Computed properties of Mn2Fe4AlSn5 (Immm)

This crystal was derived from MnFe2Sn3 (Cmmm) by replacing 16.7% of the Sn by Al in an ordered pattern.

How was it computed?
The geometry is from r2SCAN (500 eV cutoff) under symmetry constraints. Values from PBEsol follow a separate relaxation.

Computing times, on virtual CPUs of a shared AMD EPYC server
Method | k-points | One run
r2SCAN | 7×7×7 | 2.6 min on 2 CPUs
PBEsol | 7×7×7 | 2 min on 2 CPUs
r2SCAN (second run) | 7×7×7 | 2.1 min on 2 CPUs
PBEsol+DMFT (w2dynamics) | 8×8×8 | not given
One run is the wall time to compute the 12-atom cell from scratch, at fixed geometry with those k-points, plus any analysis of its bands, orbitals and charges, which differs between methods. DMFT's k-points and times are for primitive cells, which can have fewer atoms, and one run covers its bands and all the iterations of its loop.

r2SCAN tends to overstate a metal's moments. The formation energy's elemental references include antiferromagnetic fcc Mn. Bulk Mn2Fe4AlSn5 was computed with parallel spins. At its relaxed geometry under PBEsol, the lower of two antiparallel starts ends within 15 meV per magnetic atom, so the true order is left open. That test may not hold for r2SCAN, which finds much larger moments.

What does the calculation predict?
Formation energy (eV/atom): r2SCAN gives 0.009, PBEsol gives −0.073
Spin moment per atom (μB): r2SCAN gives 1.18, PBEsol gives 0.91
Volume per atom (Å³): r2SCAN gives 18.03, PBEsol gives 16.96
Bulk modulus (GPa): PBEsol gives 128

It has no band gap in r2SCAN, and the states at the Fermi level are mainly Fe d and Mn d. The machine-learned potential MACE-MPA-0 disagrees on the bulk modulus, giving 92 GPa. Dynamical mean-field theory (PBEsol+DMFT in w2dynamics; U = 6.6 eV and J = 0.82 eV on Fe d; U = 6 eV and J = 0.76 eV on Mn d) describes the paramagnet at 600 K. Such results depend on U and J. The paramagnet is a bad metal, in which d electrons of Mn scatter too strongly to form quasiparticles, so it has no mass enhancement. It has unscreened d moments of up to 2.9 μB.

What is known of its stability?
At 0 K, r2SCAN finds no imaginary vibration at the zone centre. Its r2SCAN energy of mixing from MnFe2Sn3 and MnFe2Al3 in the Cmmm structure is +7 meV/atom.

Where are the atoms?
The crystal is orthorhombic (Immm). Its primitive cell in POSCAR format:
Mn2Fe4AlSn5
1.0
5.2386 0 0
-2.6193 -4.5856 -4.5025
2.6193 4.5856 -4.5025
Mn Fe Al Sn
2 4 1 5
Direct
0 0 0
0 0.5 0.5
0.0091 0.754 0.246
0.9909 0.246 0.754
0.5011 0.246 0.754
0.4989 0.754 0.246
0.5 0 0
0.5 0.5 0.5
0.8324 0.0818 0.417
0.8324 0.583 0.9182
0.1676 0.417 0.0818
0.1676 0.9182 0.583